Relaxed structures: Sn2Ge3SSe4

Biaxial strain was applied to Sn2Ge3SSe4 in the (10-10) plane. Positive strain is tensile. The atoms and the rest of the lattice relaxed, so that the only stress is the imposed one.

Sn2Ge3SSe4 (R3m), relaxed in r2SCAN (VASP):
{"group": "R3m", "cell": {"a": 3.999, "c": 53.855}, "sites": [["Ge", "3a", 0, 0, 0.3974], ["Ge", "3a", 0, 0, 0.5982], ["Ge", "3a", 0, 0, 0.7941], ["S", "3a", 0, 0, 0.3027], ["Se", "3a", 0, 0, 0.1031], ["Se", "3a", 0, 0, 0.5], ["Se", "3a", 0, 0, 0.7063], ["Se", "3a", 0, 0, 0.9071], ["Sn", "3a", 0, 0, 0.1958], ["Sn", "3a", 0, 0, 0.9953]]}

Sn2Ge3SSe4 (R3m), -1.2% biaxial strain in the (10-10) plane, relaxed in HSE06 (VASP):
{"group": "Cm", "cell": {"a": 7.001, "b": 3.954, "c": 17.509, "beta": 96.89}, "sites": [["Ge", "2a", 0.1057, 0.5, 0.8065], ["Ge", "2a", 0.2083, 0, 0.6158], ["Ge", "2a", 0.4026, 0, 0.2038], ["S", "2a", 0.1963, 0.5, 0.094], ["Se", "2a", 0.0911, 0, 0.2804], ["Se", "2a", 0.2929, 0, 0.883], ["Se", "2a", 0.3955, 0.5, 0.692], ["Se", "2a", 0.4978, 0, 0.5012], ["Sn", "2a", 0.0061, 0, 0.0127], ["Sn", "2a", 0.3036, 0.5, 0.4105]]}

Sn2Ge3SSe4 (R3m), -1.2% biaxial strain in the (10-10) plane, relaxed in PBEsol (VASP):
{"group": "Cm", "cell": {"a": 7.047, "b": 3.949, "c": 16.603, "beta": 97.0}, "sites": [["Ge", "2a", 0.1145, 0.5, 0.8003], ["Ge", "2a", 0.2174, 0, 0.6093], ["Ge", "2a", 0.4131, 0, 0.1964], ["S", "2a", 0.1866, 0.5, 0.1017], ["Se", "2a", 0.0852, 0, 0.286], ["Se", "2a", 0.2857, 0, 0.8902], ["Se", "2a", 0.3891, 0.5, 0.6987], ["Se", "2a", 0.4922, 0, 0.5075], ["Sn", "2a", 0.0087, 0, 0.0068], ["Sn", "2a", 0.3074, 0.5, 0.403]]}

Sn2Ge3SSe4 (R3m), -1.2% biaxial strain in the (10-10) plane, relaxed in r2SCAN (VASP):
{"group": "Cm", "cell": {"a": 7.001, "b": 3.951, "c": 17.855, "beta": 96.53}, "sites": [["Ge", "2a", 0.1077, 0.5, 0.8074], ["Ge", "2a", 0.21, 0, 0.6171], ["Ge", "2a", 0.4034, 0, 0.2047], ["S", "2a", 0.1949, 0.5, 0.0926], ["Se", "2a", 0.0899, 0, 0.2793], ["Se", "2a", 0.2923, 0, 0.8821], ["Se", "2a", 0.3947, 0.5, 0.6914], ["Se", "2a", 0.4963, 0, 0.5004], ["Sn", "2a", 0.0066, 0, 0.0134], ["Sn", "2a", 0.3042, 0.5, 0.4118]]}

Sn2Ge3SSe4 (R3m), +1.2% biaxial strain in the (10-10) plane, relaxed in HSE06 (VASP):
{"group": "Cm", "cell": {"a": 6.876, "b": 4.05, "c": 17.979, "beta": 97.97}, "sites": [["Ge", "2a", 0.0986, 0.5, 0.7948], ["Ge", "2a", 0.2963, 0.5, 0.383], ["Ge", "2a", 0.3991, 0, 0.1923], ["S", "2a", 0.3015, 0, 0.9075], ["Se", "2a", 0.1023, 0, 0.3093], ["Se", "2a", 0.2049, 0.5, 0.1185], ["Se", "2a", 0.4052, 0.5, 0.7207], ["Se", "2a", 0.499, 0, 0.5001], ["Sn", "2a", 0.1964, 0, 0.5878], ["Sn", "2a", 0.4965, 0.5, 0.9861]]}

Sn2Ge3SSe4 (R3m), +1.2% biaxial strain in the (10-10) plane, relaxed in PBEsol (VASP):
{"group": "Cm", "cell": {"a": 6.863, "b": 4.045, "c": 17.06, "beta": 98.32}, "sites": [["Ge", "2a", 0.1007, 0.5, 0.7999], ["Ge", "2a", 0.2977, 0.5, 0.3872], ["Ge", "2a", 0.4005, 0, 0.1963], ["S", "2a", 0.2996, 0, 0.9023], ["Se", "2a", 0.1005, 0, 0.3048], ["Se", "2a", 0.2032, 0.5, 0.1136], ["Se", "2a", 0.4043, 0.5, 0.7173], ["Se", "2a", 0.4975, 0, 0.4955], ["Sn", "2a", 0.1983, 0, 0.5932], ["Sn", "2a", 0.4977, 0.5, 0.99]]}

Sn2Ge3SSe4 (R3m), +1.2% biaxial strain in the (10-10) plane, relaxed in r2SCAN (VASP):
{"group": "Cm", "cell": {"a": 6.863, "b": 4.047, "c": 18.345, "beta": 97.9}, "sites": [["Ge", "2a", 0.0985, 0.5, 0.794], ["Ge", "2a", 0.2959, 0.5, 0.3818], ["Ge", "2a", 0.3985, 0, 0.1914], ["S", "2a", 0.3022, 0, 0.9089], ["Se", "2a", 0.1024, 0, 0.3099], ["Se", "2a", 0.205, 0.5, 0.1194], ["Se", "2a", 0.4058, 0.5, 0.7219], ["Se", "2a", 0.4993, 0, 0.5008], ["Sn", "2a", 0.1961, 0, 0.5865], ["Sn", "2a", 0.4963, 0.5, 0.9854]]}

Sn2Ge3SSe4 (R3m), +2.4% biaxial strain in the (10-10) plane, relaxed in HSE06 (VASP):
{"group": "Cm", "cell": {"a": 6.817, "b": 4.098, "c": 18.212, "beta": 98.44}, "sites": [["Ge", "2a", 0.0991, 0.5, 0.7941], ["Ge", "2a", 0.297, 0.5, 0.3824], ["Ge", "2a", 0.3989, 0, 0.1919], ["S", "2a", 0.3015, 0, 0.9082], ["Se", "2a", 0.102, 0, 0.3099], ["Se", "2a", 0.2039, 0.5, 0.1192], ["Se", "2a", 0.4043, 0.5, 0.7212], ["Se", "2a", 0.4991, 0, 0.5008], ["Sn", "2a", 0.1971, 0, 0.5869], ["Sn", "2a", 0.4971, 0.5, 0.9854]]}

Sn2Ge3SSe4 (R3m), +2.4% biaxial strain in the (10-10) plane, relaxed in PBEsol (VASP):
{"group": "Cm", "cell": {"a": 6.805, "b": 4.093, "c": 17.279, "beta": 98.74}, "sites": [["Ge", "2a", 0.1001, 0.5, 0.7989], ["Ge", "2a", 0.2984, 0.5, 0.3864], ["Ge", "2a", 0.4008, 0, 0.1954], ["S", "2a", 0.2998, 0, 0.9034], ["Se", "2a", 0.1005, 0, 0.3057], ["Se", "2a", 0.2027, 0.5, 0.1145], ["Se", "2a", 0.4036, 0.5, 0.718], ["Se", "2a", 0.4976, 0, 0.4965], ["Sn", "2a", 0.1983, 0, 0.5921], ["Sn", "2a", 0.4982, 0.5, 0.9891]]}

Sn2Ge3SSe4 (R3m), +2.4% biaxial strain in the (10-10) plane, relaxed in r2SCAN (VASP):
{"group": "Cm", "cell": {"a": 6.801, "b": 4.095, "c": 18.587, "beta": 98.48}, "sites": [["Ge", "2a", 0.0992, 0.5, 0.7934], ["Ge", "2a", 0.2969, 0.5, 0.3813], ["Ge", "2a", 0.3993, 0, 0.191], ["S", "2a", 0.3019, 0, 0.9095], ["Se", "2a", 0.1017, 0, 0.3105], ["Se", "2a", 0.2038, 0.5, 0.1201], ["Se", "2a", 0.4045, 0.5, 0.7224], ["Se", "2a", 0.4988, 0, 0.5014], ["Sn", "2a", 0.1966, 0, 0.5856], ["Sn", "2a", 0.4974, 0.5, 0.9847]]}

Sn2Ge3SSe4 (R3m), +2.4% biaxial strain in the (10-10) plane, other dimensions held, relaxed in HSE06 (VASP):
{"group": "Cm", "cell": {"a": 6.932, "b": 4.098, "c": 18.165, "beta": 97.31}, "sites": [["Ge", "2a", 0.1023, 0.5, 0.8086], ["Ge", "2a", 0.2058, 0, 0.6179], ["Ge", "2a", 0.403, 0, 0.2063], ["S", "2a", 0.1963, 0.5, 0.0912], ["Se", "2a", 0.0933, 0, 0.2786], ["Se", "2a", 0.2932, 0, 0.8807], ["Se", "2a", 0.3964, 0.5, 0.6897], ["Se", "2a", 0.4995, 0, 0.4988], ["Sn", "2a", 0.0046, 0, 0.0149], ["Sn", "2a", 0.3056, 0.5, 0.4133]]}

Sn2Ge3SSe4 (R3m), +2.4% biaxial strain in the (10-10) plane, other dimensions held, relaxed in PBEsol (VASP):
{"group": "Cm", "cell": {"a": 6.923, "b": 4.093, "c": 17.237, "beta": 97.69}, "sites": [["Ge", "2a", 0.1027, 0.5, 0.8052], ["Ge", "2a", 0.2053, 0, 0.6141], ["Ge", "2a", 0.4021, 0, 0.2017], ["S", "2a", 0.1972, 0.5, 0.096], ["Se", "2a", 0.0936, 0, 0.2817], ["Se", "2a", 0.2947, 0, 0.8852], ["Se", "2a", 0.3972, 0.5, 0.6938], ["Se", "2a", 0.4999, 0, 0.5029], ["Sn", "2a", 0.0036, 0, 0.0113], ["Sn", "2a", 0.3037, 0.5, 0.4083]]}

Sn2Ge3SSe4 (R3m), +2.4% biaxial strain in the (10-10) plane, other dimensions held, relaxed in r2SCAN (VASP):
{"group": "Cm", "cell": {"a": 6.927, "b": 4.095, "c": 18.532, "beta": 97.16}, "sites": [["Ge", "2a", 0.1021, 0.5, 0.8094], ["Ge", "2a", 0.2056, 0, 0.619], ["Ge", "2a", 0.4039, 0, 0.2072], ["S", "2a", 0.1958, 0.5, 0.09], ["Se", "2a", 0.093, 0, 0.2775], ["Se", "2a", 0.2927, 0, 0.8796], ["Se", "2a", 0.396, 0.5, 0.689], ["Se", "2a", 0.4994, 0, 0.4981], ["Sn", "2a", 0.0051, 0, 0.0157], ["Sn", "2a", 0.3066, 0.5, 0.4146]]}
